Tetragonal In3AuP4 from first principles

This crystal was built from In3GaSb4 (I-42m) by replacing Ga by Au, then replacing Sb by P.

Our DFT code relaxed the cell in r2SCAN, with our DFT code's soft PAW datasets, plane waves to 500 eV, Gaussian smearing of 0.1 eV. A copy was also relaxed with the hybrid HSE06 (our DFT code), PBEsol (our DFT code) and the machine-learned potential PET-OMAD-S.

Computing times, on virtual CPUs of a shared AMD EPYC server
Method | k-points | One run
r2SCAN (our DFT code) | 8×8×8 | 90 s on 1 CPU
PBEsol (our DFT code) | 8×8×8 | 56 s on 1 CPU
MS-PBEl (VASP) | 8×8×8 | not given
r2SCAN+SOC (our DFT code) | 8×8×8 | 1.9 min on 2 CPUs
HSE06 (our DFT code) | 7×7×7 | 64 s on 8 CPUs
PET-OMAD-S | n/a | under 1 s on 1 CPU
One run is the wall time to compute the 8-atom cell from scratch, at fixed geometry with those k-points, plus any analysis of its bands, orbitals and charges, which differs between methods.

The formation energy's elemental references include orthorhombic P. HSE06 tends to make a metal's bands too wide and its moments too large, so a GGA is often nearer to measurement. The density of states is a broadened average over interpolated bands, and can be 20% or more from the value at the Fermi level itself.

The crystal is tetragonal, I-42m (No. 121), with a = 5.734 Å, c = 11.970 Å. Its sites are Au 2b (0, 0, 1/2); In 2a (0, 0, 0), 4d (0, 1/2, 1/4); P 8i (0.262, 0.262, 0.1214).

At 0 K, r2SCAN finds no imaginary vibration at the zone centre, though PBEsol finds it unstable against strain.

Property | Method and value
Formation energy (eV/atom) | r2SCAN gives −0.124, HSE06 gives −0.043, PBEsol gives −0.023, PET-OMAD-S gives −0.017
Volume per atom (Å³) | r2SCAN gives 24.59, HSE06 gives 24.55, PBEsol gives 24.20, PET-OMAD-S gives 24.18
Density of states at E_F (states/eV per atom) | r2SCAN gives 0.52, HSE06 gives 0.43, PBEsol gives 0.51
Highest phonon at Γ (cm⁻¹) | r2SCAN gives 315, HSE06 gives 318, PBEsol gives 319, PET-OMAD-S gives 318

It has no band gap in r2SCAN. It has none in HSE06 either.